Relaxed structures: InGaAl2O6

Biaxial strain was applied to InGaAl2O6 in the (001) plane. Positive strain is tensile. Indices refer to the conventional cell of the ordered crystal (Cm). The atoms and the rest of the lattice relaxed, so that the only stress is the imposed one.

InGaAl2O6 (Cm), relaxed in PBE (VASP):
{"group": "Cm", "cell": {"a": 12.493, "b": 3.084, "c": 5.959, "beta": 103.47}, "sites": [["Al", "2a", 0.3393, 0, 0.684], ["Al", "2a", 0.4074, 0.5, 0.2011], ["Ga", "2a", 0.163, 0.5, 0.3261], ["In", "2a", 0.0892, 0, 0.8039], ["O", "2a", 0.172, 0, 0.1349], ["O", "2a", 0.1841, 0, 0.5647], ["O", "2a", 0.3311, 0.5, 0.4339], ["O", "2a", 0.3388, 0.5, 0.8917], ["O", "2a", 0.4858, 0, 0.7178], ["O", "2a", 0.4893, 0, 0.2419]]}

InGaAl2O6 (Cm), -0.5% biaxial strain in the (001) plane, relaxed in PBE (VASP):
{"group": "Cm", "cell": {"a": 12.431, "b": 3.069, "c": 5.975, "beta": 103.28}, "sites": [["Al", "2a", 0.0936, 0, 0.8004], ["Al", "2a", 0.1607, 0.5, 0.3174], ["Ga", "2a", 0.3376, 0, 0.6725], ["In", "2a", 0.4097, 0.5, 0.1925], ["O", "2a", 0.011, 0.5, 0.7605], ["O", "2a", 0.0136, 0.5, 0.2833], ["O", "2a", 0.1621, 0, 0.109], ["O", "2a", 0.1687, 0, 0.5652], ["O", "2a", 0.3165, 0.5, 0.4358], ["O", "2a", 0.3265, 0.5, 0.8635]]}

InGaAl2O6 (Cm), +0.5% biaxial strain in the (001) plane, relaxed in PBE (VASP):
{"group": "Cm", "cell": {"a": 12.556, "b": 3.099, "c": 5.945, "beta": 103.7}, "sites": [["Al", "2a", 0.3393, 0, 0.6855], ["Al", "2a", 0.4084, 0.5, 0.2024], ["Ga", "2a", 0.1637, 0.5, 0.3244], ["In", "2a", 0.0882, 0, 0.7999], ["O", "2a", 0.1704, 0, 0.1332], ["O", "2a", 0.1848, 0, 0.5648], ["O", "2a", 0.3308, 0.5, 0.4329], ["O", "2a", 0.3395, 0.5, 0.8924], ["O", "2a", 0.4853, 0, 0.7199], ["O", "2a", 0.4896, 0, 0.2446]]}

InGaAl2O6 (Cm), +1% biaxial strain in the (001) plane, relaxed in PBE (VASP):
{"group": "Cm", "cell": {"a": 12.618, "b": 3.115, "c": 5.931, "beta": 103.96}, "sites": [["Al", "2a", 0.0908, 0, 0.7963], ["Al", "2a", 0.1606, 0.5, 0.313], ["Ga", "2a", 0.3358, 0, 0.6775], ["In", "2a", 0.4128, 0.5, 0.2045], ["O", "2a", 0.0102, 0.5, 0.7525], ["O", "2a", 0.0151, 0.5, 0.2775], ["O", "2a", 0.1598, 0, 0.107], ["O", "2a", 0.1693, 0, 0.568], ["O", "2a", 0.3145, 0.5, 0.4352], ["O", "2a", 0.3311, 0.5, 0.8686]]}

InGaAl2O6 (Cm), +1% biaxial strain in the (001) plane, other dimensions held, relaxed in PBE (VASP):
{"group": "Cm", "cell": {"a": 12.618, "b": 3.115, "c": 5.963, "beta": 103.63}, "sites": [["Al", "2a", 0.3396, 0, 0.6865], ["Al", "2a", 0.409, 0.5, 0.2026], ["Ga", "2a", 0.1643, 0.5, 0.3244], ["In", "2a", 0.0875, 0, 0.7988], ["O", "2a", 0.1685, 0, 0.1329], ["O", "2a", 0.1855, 0, 0.5661], ["O", "2a", 0.3305, 0.5, 0.4315], ["O", "2a", 0.3406, 0.5, 0.8926], ["O", "2a", 0.4853, 0, 0.7195], ["O", "2a", 0.4893, 0, 0.2452]]}
